Relaxed structures: GeSi7C7Sn

One point defect at a time was put into GeSi7C7Sn: C vacancy (site 5 of 7); Si vacancy (site 4 of 7); Ge-on-Si antisite (site 5 of 7). The perfect cell has 48 atoms. Its lattice was held, and the atoms relaxed.

A neutral C vacancy (site 5 of 7) in GeSi7C7Sn (Cm), 48-atom cell, relaxed in r2SCAN:
47
Lattice="-5.3935 -4.7843 0.0129 5.3935 -4.7843 -0.0129 -1.988 0 11.1554" pbc="T T T"
Si 0.464 -7.977 0.885
Si 0.464 -4.784 0.875
Si 0.464 -1.591 0.885
C -3.058 -6.349 1.117
C 2.34 -4.784 1.087
C -3.058 -3.219 1.117
Sn 2.942 -6.396 2.328
Sn 2.942 -3.172 2.328
Sn -2.459 -4.784 2.418
C -0.302 -7.983 2.615
C -0.271 -4.784 2.603
C -0.302 -1.585 2.615
Si 0.082 -6.39 3.573
Si -5.34 -4.784 3.601
Si 0.082 -3.179 3.573
C 1.84 -6.435 4.199
C 1.84 -3.134 4.199
C -3.627 -4.784 4.31
Si 2.085 -4.784 5.108
Si -3.273 -6.359 5.325
Si -3.273 -3.209 5.325
Ge -0.986 -6.053 5.641
Ge 4.297 -4.784 5.579
Ge -0.986 -3.516 5.641
Si -0.431 -7.879 7.009
Si 0.878 -4.784 7.014
Si -0.431 -1.69 7.009
C -3.944 -6.332 7.141
C -3.944 -3.237 7.141
Si -3.38 -4.784 8.122
Si 1.938 -6.504 8.164
Si 1.938 -3.064 8.164
C -1.527 -7.954 8.54
C -1.527 -1.615 8.54
C -1.536 -4.784 8.6
Si -1.04 -6.333 9.488
Si -6.426 -4.784 9.488
Si -1.04 -3.235 9.488
C -4.47 -4.784 9.732
C 0.925 -6.413 9.781
C 0.925 -3.156 9.781
Si -3.979 -6.357 10.737
Si 1.421 -4.784 10.699
Si -3.979 -3.212 10.737
C -2.062 -6.388 11.121
C 3.332 -4.784 11.082
C -2.062 -3.181 11.121

A neutral C vacancy (site 5 of 7) in GeSi7C7Sn (Cm), 48-atom cell, relaxed in PBEsol:
47
Lattice="-5.3803 -4.7761 0.0079 5.3803 -4.7761 -0.0079 -1.9727 0 11.1639" pbc="T T T"
Si 0.468 -7.965 0.88
Si 0.468 -4.776 0.871
Si 0.468 -1.587 0.88
C -3.044 -6.337 1.117
C 2.341 -4.776 1.093
C -3.044 -3.215 1.117
Sn 2.928 -6.383 2.343
Sn 2.928 -3.169 2.343
Sn -2.459 -4.776 2.428
C -0.304 -7.969 2.606
C -0.276 -4.776 2.595
C -0.304 -1.583 2.606
Si 0.07 -6.378 3.566
Si -5.34 -4.776 3.592
Si 0.07 -3.174 3.566
C 1.823 -6.414 4.212
C 1.823 -3.139 4.212
C -3.629 -4.776 4.316
Si 2.024 -4.776 5.163
Si -3.283 -6.36 5.322
Si -3.283 -3.192 5.322
Ge -1.001 -6.046 5.631
Ge 4.265 -4.776 5.589
Ge -1.001 -3.506 5.631
Si -0.414 -7.863 7.015
Si -0.414 -1.689 7.015
C -3.916 -6.326 7.145
Si 0.778 -4.776 7.087
C -3.916 -3.226 7.145
Si -3.336 -4.776 8.108
Si 1.952 -6.481 8.175
Si 1.952 -3.071 8.175
C -1.504 -7.941 8.55
C -1.504 -1.611 8.55
C -1.451 -4.776 8.57
Si -1.001 -6.332 9.5
Si -6.381 -4.776 9.486
Si -1.001 -3.22 9.5
C -4.422 -4.776 9.729
C 0.945 -6.406 9.799
C 0.945 -3.146 9.799
Si -3.943 -6.343 10.745
Si 1.439 -4.776 10.712
Si -3.943 -3.209 10.745
C -2.037 -6.373 11.12
C 3.345 -4.776 11.088
C -2.037 -3.179 11.12

A neutral Si vacancy (site 4 of 7) in GeSi7C7Sn (Cm), 48-atom cell, relaxed in r2SCAN (doubtful: the result may have an error that comes from the set-up or the analysis):
47
Lattice="-5.3935 -4.7843 0.0129 5.3935 -4.7843 -0.0129 -1.988 0 11.1554" pbc="T T T"
Si 0.479 -7.97 0.875
Si 0.477 -4.784 0.872
Si 0.479 -1.598 0.875
C -3.038 -6.379 1.103
C 2.359 -4.784 1.088
C -3.038 -3.189 1.103
Sn 2.935 -6.382 2.367
Sn -2.457 -4.784 2.389
Sn 2.935 -3.187 2.367
C -0.291 -7.972 2.616
C -0.271 -4.784 2.605
C -0.291 -1.596 2.616
Si 0.058 -6.376 3.605
Si -5.345 -4.784 3.575
Si 0.058 -3.192 3.605
C 1.818 -6.392 4.281
C -3.651 -4.784 4.318
C 1.818 -3.176 4.281
Si -3.242 -6.366 5.327
Si 2.04 -4.784 5.256
Si -3.242 -3.203 5.327
Ge 4.363 -4.784 5.633
Ge -0.989 -6 5.677
Ge -0.989 -3.568 5.677
Si -0.386 -7.804 7.017
Si -0.386 -1.765 7.017
C -3.901 -6.394 7.137
C 1.841 -4.784 7.068
C -3.901 -3.175 7.137
Si 2.041 -6.381 8.082
Si -3.392 -4.784 8.121
Si 2.041 -3.188 8.082
C -1.461 -7.945 8.552
C -1.594 -4.784 8.614
C -1.461 -1.624 8.552
Si -1.003 -6.322 9.453
Si -6.382 -4.784 9.489
Si -1.003 -3.247 9.453
C 0.975 -6.361 9.702
C -4.457 -4.784 9.737
C 0.975 -3.207 9.702
Si -3.949 -6.382 10.698
Si 1.452 -4.784 10.687
Si -3.949 -3.187 10.698
C -2.035 -6.383 11.105
C 3.36 -4.784 11.082
C -2.035 -3.186 11.105

A neutral Si vacancy (site 4 of 7) in GeSi7C7Sn (Cm), 48-atom cell, relaxed in PBEsol (doubtful: the result may have an error that comes from the set-up or the analysis):
47
Lattice="-5.3803 -4.7761 0.0079 5.3803 -4.7761 -0.0079 -1.9727 0 11.1639" pbc="T T T"
Si 0.478 -7.957 0.872
Si 0.474 -4.776 0.871
Si 0.478 -1.595 0.872
C -3.028 -6.367 1.1
C 2.353 -4.776 1.091
C -3.028 -3.185 1.1
Sn 2.925 -6.371 2.373
Sn -2.453 -4.776 2.394
Sn 2.925 -3.181 2.373
C -0.291 -7.959 2.612
C -0.273 -4.776 2.608
C -0.291 -1.593 2.612
Si 0.051 -6.37 3.606
Si -5.335 -4.776 3.567
Si 0.051 -3.182 3.606
C 1.814 -6.384 4.283
C -3.64 -4.776 4.321
C 1.814 -3.168 4.283
Si -3.234 -6.357 5.329
Si 2.001 -4.776 5.26
Si -3.234 -3.195 5.329
Ge 4.341 -4.776 5.64
Ge -0.975 -5.989 5.696
Ge -0.975 -3.563 5.696
Si -0.375 -7.796 7.034
Si -0.375 -1.756 7.034
C -3.879 -6.381 7.141
C 1.851 -4.776 7.077
C -3.879 -3.172 7.141
Si 2.048 -6.369 8.093
Si -3.367 -4.776 8.12
Si 2.048 -3.183 8.093
C -1.449 -7.933 8.567
C -1.564 -4.776 8.603
C -1.449 -1.62 8.567
Si -0.982 -6.311 9.463
Si -6.354 -4.776 9.495
Si -0.982 -3.241 9.463
C 0.984 -6.352 9.712
C -4.431 -4.776 9.738
C 0.984 -3.2 9.712
Si -3.923 -6.37 10.701
Si 1.462 -4.776 10.697
Si -3.923 -3.182 10.701
C -2.018 -6.37 11.11
C 3.361 -4.776 11.095
C -2.018 -3.182 11.11

A neutral Ge-on-Si antisite (site 5 of 7) in GeSi7C7Sn (Cm), 48-atom cell, relaxed in r2SCAN:
48
Lattice="-5.3935 -4.7843 0.0129 5.3935 -4.7843 -0.0129 -1.988 0 11.1554" pbc="T T T"
Si 0.498 -7.973 0.885
Si 0.5 -4.784 0.882
Si 0.498 -1.596 0.885
C -3.023 -6.383 1.123
C 2.372 -4.784 1.099
C -3.023 -3.186 1.123
Sn 2.954 -6.375 2.389
Sn -2.441 -4.784 2.404
Sn 2.954 -3.193 2.389
C -0.27 -7.973 2.603
C -0.268 -4.784 2.6
C -0.27 -1.596 2.603
Si 0.093 -6.376 3.563
Si -5.304 -4.784 3.576
Si 0.093 -3.192 3.563
C 1.798 -6.374 4.278
C -3.605 -4.784 4.297
C 1.798 -3.195 4.278
Si -3.295 -6.387 5.306
Si 2.112 -4.784 5.304
Si -3.295 -3.181 5.306
Ge -1.055 -6.365 5.549
Ge 4.351 -4.784 5.543
Ge -1.055 -3.204 5.549
Si -0.396 -7.959 7.02
Si -0.356 -4.784 7.027
Si -0.396 -1.61 7.02
C -3.916 -6.437 7.117
C 1.516 -4.784 7.139
C -3.916 -3.131 7.117
Si 2.009 -6.371 8.104
Ge -3.374 -4.784 8.109
Si 2.009 -3.198 8.104
C -1.484 -7.97 8.552
C -1.409 -4.784 8.569
C -1.484 -1.598 8.552
Si -0.973 -6.385 9.505
Si -6.391 -4.784 9.514
Si -0.973 -3.184 9.505
C 0.981 -6.384 9.733
C 0.981 -3.184 9.733
C -4.454 -4.784 9.795
Si -3.939 -6.381 10.735
Si 1.457 -4.784 10.711
Si -3.939 -3.188 10.735
C -2.02 -6.377 11.104
C 3.367 -4.784 11.094
C -2.02 -3.191 11.104

A neutral Ge-on-Si antisite (site 5 of 7) in GeSi7C7Sn (Cm), 48-atom cell, relaxed in PBEsol:
48
Lattice="-5.3803 -4.7761 0.0079 5.3803 -4.7761 -0.0079 -1.9727 0 11.1639" pbc="T T T"
Si 0.499 -7.959 0.88
Si 0.501 -4.776 0.877
Si 0.499 -1.593 0.88
C -3.013 -6.372 1.12
C 2.37 -4.776 1.1
C -3.013 -3.18 1.12
Sn 2.949 -6.365 2.394
Sn -2.433 -4.776 2.405
Sn 2.949 -3.188 2.394
C -0.268 -7.959 2.597
C -0.267 -4.776 2.593
C -0.268 -1.594 2.597
Si 0.096 -6.365 3.547
Si 0.096 -3.187 3.547
Si -5.289 -4.776 3.554
C 1.796 -6.362 4.28
C -3.595 -4.776 4.293
C 1.796 -3.19 4.28
Si -3.307 -6.376 5.304
Si 2.089 -4.776 5.309
Si -3.307 -3.176 5.304
Ge -1.055 -6.35 5.538
Ge 4.34 -4.776 5.539
Ge -1.055 -3.202 5.538
Si -0.381 -7.943 7.054
C -3.893 -6.426 7.123
Si -0.336 -4.776 7.063
C 1.529 -4.776 7.15
C -3.893 -3.126 7.123
Si -0.381 -1.61 7.054
Si 2.017 -6.36 8.119
Ge -3.352 -4.776 8.119
Si 2.017 -3.192 8.119
C -1.475 -7.956 8.569
C -1.401 -4.776 8.587
C -1.475 -1.596 8.569
Si -0.955 -6.375 9.522
Si -6.361 -4.776 9.525
Si -0.955 -3.178 9.522
C 0.989 -6.374 9.742
C 0.989 -3.179 9.742
C -4.432 -4.776 9.799
Si -3.914 -6.37 10.74
Si 1.468 -4.776 10.721
Si -3.914 -3.182 10.74
C -2.006 -6.366 11.113
C 3.369 -4.776 11.108
C -2.006 -3.186 11.113
